Relaxed structures: HfTe3

Sheets with different numbers of (001) layers were taken from layered HfTe3, stacked as in the bulk. Each sheet stands free in vacuum, and its atoms and in-plane lattice relaxed.

HfTe3 (P21/m), relaxed in PBE+D3(BJ) (VASP):
{"group": "P2_1/m", "cell": {"a": 5.867, "b": 3.828, "c": 9.971, "beta": 97.92}, "sites": [["Hf", "2e", 0.2899, 0.75, 0.17], ["Te", "2e", 0.0873, 0.25, 0.342], ["Te", "2e", 0.2358, 0.25, 0.945], ["Te", "2e", 0.4228, 0.75, 0.6637]]}

A sheet of HfTe3 (P21/m), 1 layer, relaxed in PBE+D3(BJ) (VASP):
8
Lattice="5.8611 0 0 0 3.8856 0 0 0 19.7556" pbc="T T F"
Te 2.977 2.914 6.531
Te 5.815 2.914 6.531
Hf 4.396 0.971 8.21
Te 1.465 0.971 9.344
Te 4.396 2.914 10.412
Hf 1.465 2.914 11.545
Te 0.047 0.971 13.225
Te 2.884 0.971 13.225

A sheet of HfTe3 (P21/m), 2 layers, relaxed in PBE+D3(BJ) (VASP):
16
Lattice="5.8653 0 0 0 3.8681 0 0 0 29.6288" pbc="T T F"
Te 5.835 2.901 6.549
Te 2.997 2.901 6.556
Hf 4.419 0.967 8.234
Te 1.484 0.967 9.361
Te 4.42 2.901 10.443
Hf 1.484 2.901 11.572
Te 2.925 0.967 13.206
Te 0.068 0.967 13.267
Te 1.562 2.901 16.423
Te 4.42 2.901 16.362
Hf 3.003 0.967 18.057
Te 0.067 0.967 19.186
Te 3.003 2.901 20.268
Hf 0.068 2.901 21.395
Te 1.49 0.967 23.072
Te 4.518 0.967 23.08

A sheet of HfTe3 (P21/m), 3 layers, relaxed in PBE+D3(BJ) (VASP):
24
Lattice="5.8651 0 0 0 3.8645 0 0 0 39.5019" pbc="T T F"
Te 3.005 2.898 6.591
Te 5.843 2.898 6.582
Hf 4.427 0.966 8.268
Te 1.492 0.966 9.395
Te 4.429 2.898 10.478
Hf 1.493 2.898 11.606
Te 2.935 0.966 13.239
Te 0.078 0.966 13.303
Te 4.436 2.898 16.388
Te 1.58 2.898 16.453
Hf 3.023 0.966 18.084
Te 0.085 0.966 19.207
Te 3.025 2.898 20.295
Hf 0.087 2.898 21.418
Te 1.529 0.966 23.049
Te 4.538 0.966 23.114
Te 3.032 2.898 26.199
Te 0.174 2.898 26.263
Hf 1.616 0.966 27.896
Te 4.546 0.966 29.024
Te 1.617 2.898 30.107
Hf 4.547 2.898 31.234
Te 0.105 0.966 32.911
Te 3.131 0.966 32.92
